Crystal record: Rb2SrIn (P4/mmm)

This crystal was built from Ba2SrIn (P4/mmm) by replacing Ba by Rb.

Our DFT code relaxed the cell in r2SCAN, with our DFT code's soft PAW datasets, plane waves to 500 eV, Gaussian smearing of 0.1 eV. A copy was also relaxed with the hybrid HSE06 (our DFT code).

Computing times, on virtual CPUs of a shared AMD EPYC server
Method | k-points | One run
r2SCAN (our DFT code) | 8×8×3 | 37 s on 1 CPU
r2SCAN+SOC (our DFT code) | 8×8×3 | 59 s on 1 CPU
mBEEF (VASP) | 8×8×3 | not given
HSE06 (our DFT code) | 7×7×3 | 57 s on 2 CPUs
HISS+SOC (our DFT code) | 7×7×3 | 2.6 min on 8 CPUs
One run is the wall time to compute the 4-atom cell from scratch, at fixed geometry with those k-points, plus any analysis of its bands, orbitals and charges, which differs between methods.

A machine-learned potential finds that this structure, once disturbed, distorts and gains at least 76 meV per atom. The plasma energy is the unscreened one, from the bands' slopes on the Fermi surface, which was sampled on a fine grid of its own, and not on the k-mesh. It is not the plasmon's energy, which is shifted by transitions between bands. Among metals that have been measured, Drude fits to optical data mostly come within 10% of such values for simple and noble metals. They are up to about 40% lower for transition metals and their compounds, and lower still for strongly correlated ones. The mean over directions is a root mean square. The product ρλ of resistivity and mean free path follows from the Fermi surface alone, which was sampled on a fine grid of its own, and not on the k-mesh. It assumes one mean free path λ for all electrons, and gives neither ρ nor λ by itself. The smaller it is, the less resistivity a thin film's or wire's surfaces add. As a guide to real films it is rough: among metals that have been measured, fits to resistivity against thickness match it for some, and are larger for most, at times tenfold. The mean over directions is a harmonic one, and can be far from the value in any one direction: here the values in the basal plane and along c differ by a factor of up to 1.7. HSE06 tends to make a metal's bands too wide and its moments too large, so a GGA is often nearer to measurement.

The crystal is tetragonal, P4/mmm (No. 123), with a = 4.322 Å, c = 12.213 Å. Its sites are Sr 1c (1/2, 1/2, 0); In 1d (1/2, 1/2, 1/2); Rb 2g (0, 0, 0.3086).

Formation energy (eV/atom): r2SCAN gives 0.141, HSE06 gives 0.192
Volume per atom (Å³): r2SCAN gives 57.04, HSE06 gives 57.71
Drude plasma energy (mean over directions), in eV: r2SCAN gives 3.73
Resistivity times mean free path, ρλ (mean over directions), in 10⁻¹⁶ Ω m²: r2SCAN gives 18.8

It has no band gap in r2SCAN. It has none in HSE06 or HISS+SOC either. PBEsol in our DFT code disagrees on the volume per atom, giving 52.52 Å³. Local-orbital PBEsol in the program SIESTA has no result, as it relaxes the parent to another structure.

At 0 K, HSE06 finds no imaginary vibration at the zone centre, though the machine-learned potential PET-OMat-S finds a vibration that is very soft or unstable. In r2SCAN it is unstable against its elements.